Cs3ReO4 (I-42m)

The starting structure is a calculated one from the Alexandria database (agm002387533).

The geometry is from HSE06 (VASP, 520 eV cutoff) under symmetry constraints. Single-point runs followed with rSCAN (GPAW). Values from r2SCAN (VASP) and the machine-learned potential MACE-MPA-0+D3(BJ) follow a separate relaxation.

Computing times, on virtual CPUs of a shared Intel Xeon server
Method | k-points | One run
HSE06 (VASP) | 3×3×3 | not given
r2SCAN (VASP) | 5×5×5 | not given
rSCAN (GPAW) | 5×5×5 | 9.1 min on 2 CPUs
mTASK (VASP) | 5×5×5 | not given
r2SCAN0 (VASP) | 3×3×3 | not given
HSE06+BSE (VASP) | 5×5×5 | not given
MACE-MPA-0+D3(BJ) | n/a | under 1 s on 1 CPU
One run is the wall time to compute the 8-atom cell from scratch, at fixed geometry with those k-points, plus any analysis of its bands, orbitals and charges, which differs between methods. Semilocal runs correct the energies, forces and stresses of HSE06 (VASP) for a coarse k-mesh, and a single run's time leaves them out. The time of a method with +BSE in its name includes its semilocal bands and screening, but not the run whose gap it borrows.

Spin-orbit coupling is left out of the properties listed below, though the crystal holds Re. The HSE06 k-mesh is coarse, which can put its gap about 0.05 eV off.

data_Cs3ReO4
_symmetry_space_group_name_H-M 'I-42m'
_symmetry_Int_Tables_number 121
_cell_length_a 6.76
_cell_length_b 6.76
_cell_length_c 8.607
_cell_angle_alpha 90
_cell_angle_beta 90
_cell_angle_gamma 90
loop_
_atom_site_label
_atom_site_fract_x
_atom_site_fract_y
_atom_site_fract_z
O1 0.1843 0.1843 0.4464
Cs1 0 0 0
Cs2 0 0.5 0.25
Re1 0 0 0.5

Cs has 4 O at 2.99 to 3.05 Å; Re has 4 O at 1.82 Å.

Band gap (eV): HSE06 gives 3.00, r2SCAN gives 2.26, rSCAN gives 2.14
Formation energy (eV/atom): HSE06 gives −1.595, r2SCAN gives −1.793
Volume per atom (Å³): HSE06 gives 24.58, r2SCAN gives 24.07, MACE-MPA-0+D3(BJ) gives 23.61
Bulk modulus (GPa): MACE-MPA-0+D3(BJ) gives 30
Harmonic-mean electron mass (m_e): HSE06 gives 0.889, rSCAN gives 0.973
Harmonic-mean hole mass (m_e): HSE06 gives 4.21, r2SCAN gives 3.18, rSCAN gives 3.70

In HSE06 the gap is indirect. r2SCAN0 typically makes a semiconductor's gap 0.7 eV too wide. The hybrid r2SCAN0 in the program VASP disagrees on the band gap, giving 4.02 eV. Excitons were added by the Bethe-Salpeter equation (HSE06+BSE, in VASP), on r2SCAN bands moved rigidly to the gap of HSE06. In tests, such excitons' binding energies lay 10 to 90% above those of published calculations. The ions are held still. In a polar crystal their screening weakens the real binding, at times severalfold if it is well under 1 eV. In HSE06+BSE, the lowest direct exciton's binding energy is 2.31 eV. The binding energy counts from the smallest direct gap, and that exciton is dark or weak.

At 0 K, MACE-MPA-0+D3(BJ) finds it unstable, with imaginary vibration in a supercell of 64 atoms (down to 26i cm⁻¹).